Tetragonal LaAg2BiO2Se2 from first principles

The starting structure is a calculated one from the Open Quantum Materials Database.

Structure relaxed by r2SCAN in our DFT code. Also run on that structure: the hybrid HSE06 (VASP). Relaxed separately: PBEsol (our DFT code).

Computing times, on virtual CPUs of a shared AMD EPYC server
Method | k-points | One run
r2SCAN (our DFT code) | 7×7×3 | 39 s on 1 CPU
r2SCAN (VASP) | 7×7×3 | not given
PBEsol (our DFT code) | 7×7×3 | 28 s on 1 CPU
LAK (VASP) | 7×7×3 | not given
HSE06 (VASP) | 4×4×2 | not given
PBE0 (VASP) | 4×4×2 | not given
One run is the wall time to compute the 8-atom cell from scratch, at fixed geometry with those k-points, plus any analysis of its bands, orbitals and charges, which differs between methods.

A machine-learned potential finds that this structure, once disturbed, distorts and gains at least 6 meV per atom. Spin-orbit coupling is left out of the properties listed below, though the crystal holds Bi.

The crystal is tetragonal (P4mm). Its primitive cell in JSON:
{"lattice_angstrom": [[4.066, 0.0, 0.0], [0.0, 4.066, 0.0], [0.0, 0.0, 9.4889]], "species": ["O", "O", "Se", "Se", "Ag", "Ag", "La", "Bi"], "fractional": [[0.5, 0.0, 0.5035], [0.0, 0.5, 0.5035], [0.0, 0.0, 0.8054], [0.5, 0.5, 0.2031], [0.5, 0.0, 0.9991], [0.0, 0.5, 0.9991], [0.0, 0.0, 0.3684], [0.5, 0.5, 0.6247]]}

Band gap (eV): r2SCAN gives 0.74, HSE06 gives 1.14, PBEsol gives 0.46
Formation energy (eV/atom): r2SCAN gives −1.457, PBEsol gives −1.338
Volume per atom (Å³): r2SCAN gives 19.61, PBEsol gives 18.85
Bulk modulus (GPa): PBEsol gives 79

In r2SCAN the gap is indirect; the valence edge is mainly Se p. PBE0 typically makes a semiconductor's gap 0.5 eV too wide. The hybrid PBE0 in the program VASP disagrees on the band gap, giving 1.80 eV. Local-orbital vdW-DF2 in the program SIESTA disagrees on the volume per atom, giving 22.34 Å³.

At 0 K, PBEsol finds no imaginary vibration at the zone centre, though the machine-learned potential SevenNet-0 finds it unstable against strain.